Relaxed structures: Ru5Co

The amount of Cu in Ru5Co was varied, by putting it in place of one Co atom in cells of 48 and 24 atoms. In each cell the atoms and the lattice relaxed.

Cu substituting for Co in Ru5Co (P-3m1), 12.5% Cu, spin-polarized, relaxed in PBEsol:
{"group": "P3m1", "cell": {"a": 5.348, "c": 25.033}, "sites": [["Co", "1c", "2/3", "1/3", 0.8778], ["Co", "3d", 0.0033, 0.5016, 0.1221], ["Co", "3d", 0.1672, 0.3343, 0.8775], ["Cu", "1a", 0, 0, 0.1221], ["Ru", "1a", 0, 0, 0.287], ["Ru", "1a", 0, 0, 0.4575], ["Ru", "1a", 0, 0, 0.6278], ["Ru", "1a", 0, 0, 0.7975], ["Ru", "1a", 0, 0, 0.9576], ["Ru", "1c", "2/3", "1/3", 0.042], ["Ru", "1c", "2/3", "1/3", 0.2021], ["Ru", "1c", "2/3", "1/3", 0.3722], ["Ru", "1c", "2/3", "1/3", 0.5426], ["Ru", "1c", "2/3", "1/3", 0.7131], ["Ru", "3d", 0.1666, 0.3332, 0.7132], ["Ru", "3d", 0.1667, 0.3333, 0.5427], ["Ru", "3d", 0.1667, 0.3334, 0.3725], ["Ru", "3d", 0.167, 0.3339, 0.0405], ["Ru", "3d", 0.1672, 0.3344, 0.2038], ["Ru", "3d", 0.5, 0.0001, 0.6279], ["Ru", "3d", 0.5001, 0.0001, 0.4579], ["Ru", "3d", 0.5002, 0.0004, 0.7973], ["Ru", "3d", 0.5004, 0.0009, 0.9578], ["Ru", "3d", 0.5005, 0.0009, 0.2871]]}

Cu substituting for Co in Ru5Co (P-3m1), 25% Cu, spin-polarized, relaxed in PBEsol:
24
Lattice="2.6742 0 0 -1.3371 2.316 0 0 0 50.2008" pbc="T T T"
Ru 1.337 0.772 0.93
Cu 0 1.544 3.067
Ru 1.337 0.772 5.202
Ru 0 1.544 7.27
Ru 1.337 0.772 9.405
Ru 0 1.544 11.551
Ru 1.337 0.772 13.674
Ru 0 1.544 15.806
Ru 1.337 0.772 17.944
Ru 0 1.544 20.051
Co 1.337 0.772 22.059
Ru 0 1.544 24.068
Ru 1.337 0.772 26.157
Co 0 1.544 28.166
Ru 1.337 0.772 30.174
Ru 0 1.544 32.281
Ru 1.337 0.772 34.417
Ru 0 1.544 36.551
Ru 1.337 0.772 38.678
Ru 0 1.544 40.813
Ru 1.337 0.772 42.948
Ru 0 1.544 45.053
Co 1.337 0.772 47.07
Ru 0 1.544 49.076
